Relaxed structures: AlP

One point defect at a time was put into AlP: Al vacancy; Al interstitial; F interstitial. The perfect cell has 36 atoms. Its lattice was held, and the atoms relaxed.

A neutral Al vacancy in AlP (P63mc), 36-atom cell, spin-polarized, relaxed in r2SCAN (doubtful):
{"group": "R3m", "cell": {"a": 11.599, "c": 19.06}, "sites": [["Al", "3a", 0, 0, 0.2216], ["Al", "3a", 0, 0, 0.5559], ["Al", "9b", 0.2208, 0.4417, 0.7211], ["Al", "9b", 0.2218, 0.1109, 0.3889], ["Al", "9b", 0.2219, 0.111, 0.7238], ["Al", "18c", 0.0002, 0.3306, 0.8887], ["P", "3a", 0, 0, 0.0187], ["P", "3a", 0, 0, 0.3465], ["P", "3a", 0, 0, 0.6805], ["P", "9b", 0.2203, 0.1102, 0.8475], ["P", "9b", 0.2219, 0.1109, 0.1799], ["P", "9b", 0.2221, 0.111, 0.5136], ["P", "18c", 0.0003, 0.3344, 0.0135]]}

A neutral Al interstitial in AlP (P63mc), 36-atom cell, relaxed in r2SCAN:
{"group": "R3m", "cell": {"a": 11.599, "c": 19.06}, "sites": [["Al", "3a", 0, 0, 0.7407], ["Al", "9b", 0.1053, 0.5526, 0.5023], ["Al", "9b", 0.1082, 0.2163, 0.5009], ["Al", "9b", 0.1107, 0.2214, 0.1662], ["Al", "9b", 0.221, 0.442, 0.3304], ["Al", "9b", 0.2215, 0.1107, 0.3331], ["Al", "9b", 0.2221, 0.4441, 0.6657], ["P", "9b", 0.1099, 0.2199, 0.2906], ["P", "9b", 0.1101, 0.555, 0.291], ["P", "9b", 0.1108, 0.5554, 0.6256], ["P", "9b", 0.2209, 0.4418, 0.4586], ["P", "9b", 0.2211, 0.1105, 0.1239], ["P", "9b", 0.2218, 0.4435, 0.1245]]}

A neutral Al interstitial in AlP (P63mc), 36-atom cell, relaxed in PBEsol:
{"group": "R3m", "cell": {"a": 11.584, "c": 19.018}, "sites": [["Al", "3a", 0, 0, 0.7348], ["Al", "9b", 0.1052, 0.5526, 0.5016], ["Al", "9b", 0.1087, 0.2174, 0.5022], ["Al", "9b", 0.1106, 0.2212, 0.1655], ["Al", "9b", 0.2178, 0.4355, 0.3306], ["Al", "9b", 0.2218, 0.4436, 0.6653], ["Al", "9b", 0.2221, 0.4442, 0.0006], ["P", "9b", 0.1082, 0.2164, 0.29], ["P", "9b", 0.1103, 0.2206, 0.6262], ["P", "9b", 0.1106, 0.5553, 0.6254], ["P", "9b", 0.2209, 0.4418, 0.4587], ["P", "9b", 0.2209, 0.1105, 0.1234], ["P", "9b", 0.222, 0.444, 0.1254]]}

A neutral F interstitial in AlP (P63mc), 36-atom cell, relaxed in r2SCAN:
{"group": "R3m", "cell": {"a": 11.599, "c": 19.06}, "sites": [["Al", "9b", 0.0987, 0.1974, 0.1655], ["Al", "9b", 0.1095, 0.219, 0.4933], ["Al", "9b", 0.1099, 0.2198, 0.8279], ["Al", "9b", 0.2202, 0.1101, 0.6621], ["Al", "9b", 0.2213, 0.4427, 0.6585], ["Al", "9b", 0.222, 0.111, 0.3317], ["F", "3a", 0, 0, 0.1964], ["P", "9b", 0.1084, 0.5542, 0.9563], ["P", "9b", 0.1096, 0.5548, 0.6189], ["P", "9b", 0.1103, 0.2206, 0.6179], ["P", "9b", 0.2173, 0.4346, 0.1224], ["P", "9b", 0.2174, 0.4347, 0.7815], ["P", "9b", 0.222, 0.444, 0.4532]]}

A neutral F interstitial in AlP (P63mc), 36-atom cell, relaxed in PBEsol:
{"group": "R3m", "cell": {"a": 11.584, "c": 19.018}, "sites": [["Al", "9b", 0.0989, 0.1979, 0.1654], ["Al", "9b", 0.1091, 0.2183, 0.4929], ["Al", "9b", 0.1099, 0.2198, 0.828], ["Al", "9b", 0.2198, 0.1099, 0.6622], ["Al", "9b", 0.2214, 0.4427, 0.6581], ["Al", "9b", 0.2217, 0.1108, 0.3319], ["F", "3a", 0, 0, 0.1973], ["P", "9b", 0.1082, 0.5541, 0.9564], ["P", "9b", 0.1091, 0.5546, 0.6189], ["P", "9b", 0.1102, 0.2204, 0.6177], ["P", "9b", 0.2167, 0.4334, 0.1227], ["P", "9b", 0.2174, 0.4349, 0.7814], ["P", "9b", 0.2219, 0.4437, 0.4533]]}
